Relaxed structures: GeSiCSn

Films of GeSiCSn with (11-20) faces were cut to different thicknesses. Each has the bulk's composition, and bare surfaces. Indices refer to the conventional cell of the ordered crystal (R3m). The in-plane lattice was held at the bulk's, and all atoms relaxed.

GeSiCSn (R3m), relaxed in PBE (GPAW):
{"group": "R3m", "cell": {"a": 3.77, "c": 18.576}, "sites": [["C", "3a", 0, 0, 0.1164], ["Ge", "3a", 0, 0, 0.6315], ["Si", "3a", 0, 0, 0.014], ["Sn", "3a", 0, 0, 0.4882]]}

The (11-20) surface of GeSiCSn (R3m), 3.8 Å film, relaxed in PBE (GPAW):
8
Lattice="6.5634 0.0014 0 -2.1674 6.1605 0 0 0 14.8843" pbc="T T F"
Ge -1.026 5.137 5.971
C 3.64 2.303 6.829
Sn 3.138 0.289 7.235
Si 5.223 3.056 7.23
Sn 2.054 3.369 7.65
Si 4.139 6.136 7.654
C 2.557 5.383 8.056
Ge 0.058 2.057 8.913

The (11-20) surface of GeSiCSn (R3m), 5.7 Å film, relaxed in PBE (GPAW):
12
Lattice="6.5634 0.0014 0 -2.1674 6.1605 0 0 0 16.7686" pbc="T T F"
Ge -1.381 5.527 6.002
Sn 3.365 0.109 6.739
C 3.625 2.24 6.686
Si 5.128 3.197 6.75
Ge 0.019 2.118 8.384
Sn 2.465 3.09 8.384
C 2.478 5.338 8.384
Si 4.321 5.822 8.384
Sn 3.365 0.109 10.03
Si 5.128 3.197 10.018
C 3.625 2.24 10.083
Ge -1.381 5.527 10.767

The (11-20) surface of GeSiCSn (R3m), 7.5 Å film, relaxed in PBE (GPAW):
16
Lattice="6.5634 0.0014 0 -2.1674 6.1605 0 0 0 18.6529" pbc="T T F"
Ge -1.373 5.466 5.917
C 3.58 2.275 6.782
Si 5.127 3.187 6.804
Sn 3.269 0.146 6.86
Si 4.264 5.941 8.217
C 2.461 5.385 8.344
Ge -0.001 2.179 8.421
Sn 2.456 3.149 8.41
Sn 3.54 0.069 10.243
Ge -1.085 5.259 10.232
C 3.544 2.305 10.309
Si 5.347 2.861 10.436
Si 6.211 0.107 11.849
Sn 2.186 3.227 11.793
C 2.496 5.355 11.871
Ge -0.289 2.386 12.736
